Relaxed structures: HfTiSe2Te2

Biaxial strain was applied to HfTiSe2Te2 in the (0001) plane. Positive strain is tensile. The atoms and the rest of the lattice relaxed, so that the only stress is the imposed one.

HfTiSe2Te2 (P3m1), relaxed in rev-vdW-DF2 (CP2K):
{"group": "P3m1", "cell": {"a": 3.768, "c": 12.941}, "sites": [["Hf", "1a", 0, 0, 0.5079], ["Se", "1b", "1/3", "2/3", 0.1184], ["Se", "1b", "1/3", "2/3", 0.6267], ["Te", "1c", "2/3", "1/3", 0.3614], ["Te", "1c", "2/3", "1/3", 0.8735], ["Ti", "1a", 0, 0, 0.012]]}

HfTiSe2Te2 (P3m1), -0.5% biaxial strain in the (0001) plane, relaxed in r2SCAN+D3(BJ) (VASP):
{"group": "P3m1", "cell": {"a": 3.739, "c": 12.896}, "sites": [["Hf", "1a", 0, 0, 0.5077], ["Se", "1b", "1/3", "2/3", 0.118], ["Se", "1b", "1/3", "2/3", 0.625], ["Te", "1c", "2/3", "1/3", 0.3621], ["Te", "1c", "2/3", "1/3", 0.8745], ["Ti", "1a", 0, 0, 0.0126]]}

HfTiSe2Te2 (P3m1), -0.5% biaxial strain in the (0001) plane, relaxed in PBE+D3(BJ) (VASP):
{"group": "P3m1", "cell": {"a": 3.668, "c": 12.612}, "sites": [["Hf", "1a", 0, 0, 0.5078], ["Se", "1b", "1/3", "2/3", 0.1239], ["Se", "1b", "1/3", "2/3", 0.6322], ["Te", "1c", "2/3", "1/3", 0.3548], ["Te", "1c", "2/3", "1/3", 0.8688], ["Ti", "1a", 0, 0, 0.0126]]}

HfTiSe2Te2 (P3m1), -0.5% biaxial strain in the (0001) plane, relaxed in rev-vdW-DF2 (CP2K):
{"group": "P3m1", "cell": {"a": 3.749, "c": 12.98}, "sites": [["Hf", "1a", 0, 0, 0.5079], ["Se", "1b", "1/3", "2/3", 0.1187], ["Se", "1b", "1/3", "2/3", 0.6271], ["Te", "1c", "2/3", "1/3", 0.3612], ["Te", "1c", "2/3", "1/3", 0.8733], ["Ti", "1a", 0, 0, 0.0118]]}

HfTiSe2Te2 (P3m1), -1% biaxial strain in the (0001) plane, relaxed in r2SCAN+D3(BJ) (VASP):
{"group": "P3m1", "cell": {"a": 3.721, "c": 12.931}, "sites": [["Hf", "1a", 0, 0, 0.5077], ["Se", "1b", "1/3", "2/3", 0.1184], ["Se", "1b", "1/3", "2/3", 0.6254], ["Te", "1c", "2/3", "1/3", 0.3617], ["Te", "1c", "2/3", "1/3", 0.8743], ["Ti", "1a", 0, 0, 0.0125]]}

HfTiSe2Te2 (P3m1), -1% biaxial strain in the (0001) plane, relaxed in PBE+D3(BJ) (VASP):
{"group": "P3m1", "cell": {"a": 3.649, "c": 12.644}, "sites": [["Hf", "1a", 0, 0, 0.5077], ["Se", "1b", "1/3", "2/3", 0.1243], ["Se", "1b", "1/3", "2/3", 0.6325], ["Te", "1c", "2/3", "1/3", 0.3545], ["Te", "1c", "2/3", "1/3", 0.8685], ["Ti", "1a", 0, 0, 0.0125]]}

HfTiSe2Te2 (P3m1), -1% biaxial strain in the (0001) plane, relaxed in rev-vdW-DF2 (CP2K):
{"group": "P3m1", "cell": {"a": 3.73, "c": 13.02}, "sites": [["Hf", "1a", 0, 0, 0.5079], ["Se", "1b", "1/3", "2/3", 0.119], ["Se", "1b", "1/3", "2/3", 0.6274], ["Te", "1c", "2/3", "1/3", 0.3609], ["Te", "1c", "2/3", "1/3", 0.8731], ["Ti", "1a", 0, 0, 0.0117]]}

HfTiSe2Te2 (P3m1), -1.5% biaxial strain in the (0001) plane, relaxed in r2SCAN+D3(BJ) (VASP):
{"group": "P3m1", "cell": {"a": 3.702, "c": 12.966}, "sites": [["Hf", "1a", 0, 0, 0.5077], ["Se", "1b", "1/3", "2/3", 0.1187], ["Se", "1b", "1/3", "2/3", 0.6258], ["Te", "1c", "2/3", "1/3", 0.3614], ["Te", "1c", "2/3", "1/3", 0.8741], ["Ti", "1a", 0, 0, 0.0124]]}

HfTiSe2Te2 (P3m1), -1.5% biaxial strain in the (0001) plane, relaxed in PBE+D3(BJ) (VASP):
{"group": "P3m1", "cell": {"a": 3.631, "c": 12.676}, "sites": [["Hf", "1a", 0, 0, 0.5077], ["Se", "1b", "1/3", "2/3", 0.1247], ["Se", "1b", "1/3", "2/3", 0.6329], ["Te", "1c", "2/3", "1/3", 0.3542], ["Te", "1c", "2/3", "1/3", 0.8681], ["Ti", "1a", 0, 0, 0.0123]]}

HfTiSe2Te2 (P3m1), -1.5% biaxial strain in the (0001) plane, relaxed in rev-vdW-DF2 (CP2K):
{"group": "P3m1", "cell": {"a": 3.712, "c": 13.057}, "sites": [["Hf", "1a", 0, 0, 0.5079], ["Se", "1b", "1/3", "2/3", 0.1194], ["Se", "1b", "1/3", "2/3", 0.6276], ["Te", "1c", "2/3", "1/3", 0.3606], ["Te", "1c", "2/3", "1/3", 0.8729], ["Ti", "1a", 0, 0, 0.0117]]}

HfTiSe2Te2 (P3m1), -1.5% biaxial strain in the (0001) plane, other dimensions held, relaxed in r2SCAN+D3(BJ) (VASP):
{"group": "P3m1", "cell": {"a": 3.702, "c": 12.868}, "sites": [["Hf", "1a", 0, 0, 0.5078], ["Se", "1b", "1/3", "2/3", 0.1193], ["Se", "1b", "1/3", "2/3", 0.6267], ["Te", "1c", "2/3", "1/3", 0.3606], ["Te", "1c", "2/3", "1/3", 0.8732], ["Ti", "1a", 0, 0, 0.0124]]}

HfTiSe2Te2 (P3m1), -1.5% biaxial strain in the (0001) plane, other dimensions held, relaxed in PBE+D3(BJ) (VASP):
{"group": "P3m1", "cell": {"a": 3.631, "c": 12.575}, "sites": [["Hf", "1a", 0, 0, 0.5079], ["Se", "1b", "1/3", "2/3", 0.1253], ["Se", "1b", "1/3", "2/3", 0.6339], ["Te", "1c", "2/3", "1/3", 0.3534], ["Te", "1c", "2/3", "1/3", 0.8672], ["Ti", "1a", 0, 0, 0.0122]]}

HfTiSe2Te2 (P3m1), -1.5% biaxial strain in the (0001) plane, other dimensions held, relaxed in rev-vdW-DF2 (CP2K):
{"group": "P3m1", "cell": {"a": 3.712, "c": 12.942}, "sites": [["Hf", "1a", 0, 0, 0.5078], ["Se", "1b", "1/3", "2/3", 0.1203], ["Se", "1b", "1/3", "2/3", 0.6286], ["Te", "1c", "2/3", "1/3", 0.3595], ["Te", "1c", "2/3", "1/3", 0.872], ["Ti", "1a", 0, 0, 0.0118]]}
